Relaxed structures: V3Ir

Superlattices of V3Ir and V3Ga were built with (111) interfaces. Each has n planes of Ir and then n of Ga, and n was varied. Each stands free: its atoms and lattice relaxed, so the two kinds of layer share one in-plane lattice. The two pure crystals are given unstrained, in the same structure.

V3Ir (Pm-3n), relaxed in PBEsol (Quantum ESPRESSO):
{"group": "Pm-3n", "cell": {"a": 4.728}, "sites": [["Ir", "2a", 0, 0, 0], ["V", "6c", 0, 0.5, 0.25]]}

V6GaIr (Pm-3), 1 + 1 superlattice, relaxed in r2SCAN (VASP):
{"group": "Pm-3", "cell": {"a": 4.756}, "sites": [["Ga", "1a", 0, 0, 0], ["Ir", "1b", 0.5, 0.5, 0.5], ["V", "6f", 0, 0.5, 0.2528]]}

V6GaIr (F4132), 2 + 2 superlattice, relaxed in r2SCAN (VASP):
{"group": "F4_132", "cell": {"a": 9.511}, "sites": [["Ga", "8b", 0, 0, 0.5], ["Ir", "8a", 0, 0, 0], ["V", "48g", 0.0005, 0.125, 0.7495]]}

V3Ga (Pm-3n), spin-polarized, relaxed in PBEsol (Quantum ESPRESSO):
{"group": "Pm-3n", "cell": {"a": 4.721}, "sites": [["Ga", "2a", 0, 0, 0], ["V", "6c", 0, 0.5, 0.25]]}
